Tetragonal Sc2AgGa2 from first principles

The starting structure is a calculated one from the Open Quantum Materials Database.

r2SCAN: meta-GGA DFT (our DFT code), gave the structure
HSE06: hybrid DFT (our DFT code), at the r2SCAN geometry
PBEsol: plane-wave DFT (our DFT code), relaxed for itself
MACE-MPA-0: machine-learned potential, relaxed for itself

Computing times, on virtual CPUs of a shared AMD EPYC server
Method | k-points | One run
r2SCAN (our DFT code) | 5×5×8 | 37 s on 1 CPU
r2SCAN (VASP) | 5×5×8 | not given
PBEsol (our DFT code) | 5×5×8 | 29 s on 1 CPU
r2SCAN+D3(BJ)-ATM (our DFT code) | 5×5×8 | 27 s on 1 CPU
HSE06 (our DFT code) | 5×5×8 | 41 s on 8 CPUs
MACE-MPA-0 | n/a | under 1 s on 1 CPU
One run is the wall time to compute the 10-atom cell from scratch, at fixed geometry with those k-points, plus any analysis of its bands, orbitals and charges, which differs between methods.

HSE06 tends to make a metal's bands too wide and its moments too large, so a GGA is often nearer to measurement. The density of states is a broadened average over interpolated bands, and can be 20% or more from the value at the Fermi level itself.

The crystal is tetragonal (P4/mbm). Its primitive cell in extended XYZ format, in Å:
10
Lattice="6.7542 0 0 0 6.7542 0 0 0 4.1327" pbc="T T T"
Sc 1.133 4.51 0
Sc 5.621 2.244 0
Sc 2.244 1.133 0
Sc 4.51 5.621 0
Ga 2.478 5.855 2.066
Ga 4.276 0.899 2.066
Ga 0.899 2.478 2.066
Ga 5.855 4.276 2.066
Ag 0 0 2.066
Ag 3.377 3.377 2.066

At 0 K, PBEsol finds no imaginary vibration at the zone centre.

Property | r2SCAN | HSE06 | PBEsol | MACE-MPA-0
Formation energy (eV/atom) | −0.578 | n/a | −0.571 | −0.530
Volume per atom (Å³) | 18.85 | n/a | 18.35 | 19.42
Bulk modulus (GPa) | n/a | n/a | 92 | 77
Density of states at E_F (states/eV per atom) | 0.61 | 0.48 | 0.65 | n/a
Shear modulus (GPa) | n/a | n/a | 56 | 47
Debye temperature from elasticity (K) | n/a | n/a | 380 | 351
Highest phonon at Γ (cm⁻¹) | n/a | n/a | 278 | 231

It has no band gap in r2SCAN, and the states at the Fermi level are mainly Sc d. It has none in HSE06 either.